Relaxed structures: Ge3Si2C

Films of Ge3Si2C with (11-20) faces were cut to different thicknesses. Each has the bulk's composition, and bare surfaces. Indices refer to the conventional cell of the ordered crystal (P3m1). The in-plane lattice was held at the bulk's, and all atoms relaxed.

The (11-20) surface of Ge3Si2C (P3m1), 3.7 Å film, relaxed in PBEsol (GPAW):
12
Lattice="9.147 0 0 0 6.4342 0 0 0 14.8574" pbc="T T F"
Ge 2.301 2.828 6.003
Si 5.54 5.32 6.105
Ge 4.46 3.396 7.124
C 8.585 0.93 7.211
Ge 7.609 5.715 7.276
Si 1.232 1.113 7.376
Si 1.232 4.33 7.481
Ge 7.609 2.498 7.581
C 8.585 4.147 7.646
Ge 4.46 0.179 7.733
Si 5.54 2.103 8.752
Ge 2.301 6.045 8.855

The (11-20) surface of Ge3Si2C (P3m1), 5.6 Å film, relaxed in PBEsol (GPAW):
18
Lattice="9.147 0 0 0 6.4342 0 0 0 16.7148" pbc="T T F"
Ge 1.953 3.484 5.986
Si 5.522 5.493 6.011
Ge 4.371 3.45 6.731
Ge 7.795 5.477 6.965
Si 1.308 1.374 7.076
C 8.696 0.789 7.587
Si 5.251 1.956 8.357
Ge 7.581 2.321 8.357
Si 1.2 3.808 8.357
C 8.464 4.136 8.357
Ge 2.447 6.023 8.357
Ge 4.953 5.965 8.357
C 8.696 0.789 9.128
Si 1.308 1.374 9.638
Ge 7.795 5.477 9.749
Ge 4.371 3.45 9.983
Ge 1.953 3.484 10.729
Si 5.522 5.493 10.704

The (11-20) surface of Ge3Si2C (P3m1), 7.4 Å film, relaxed in PBEsol (GPAW):
24
Lattice="9.147 0 0 0 6.4342 0 0 0 18.5722" pbc="T T F"
Si 5.599 5.491 5.926
Ge 1.97 3.461 5.956
Ge 4.415 3.531 6.705
Si 1.195 1.317 6.839
C 8.629 0.845 7.13
Ge 7.749 5.509 7.117
Ge 4.704 6.19 8.139
Si 5.406 2.063 8.327
Si 1.244 4.086 8.26
Ge 2.235 6.262 8.328
Ge 7.821 2.12 8.396
C 8.489 4.164 8.411
C 8.489 0.947 10.161
Ge 2.235 3.045 10.244
Si 5.406 5.28 10.245
Ge 7.821 5.337 10.176
Si 1.244 0.869 10.313
Ge 4.704 2.973 10.433
C 8.629 4.062 11.442
Ge 7.749 2.292 11.455
Si 1.195 4.534 11.733
Ge 4.415 0.314 11.867
Ge 1.97 0.244 12.616
Si 5.599 2.274 12.647
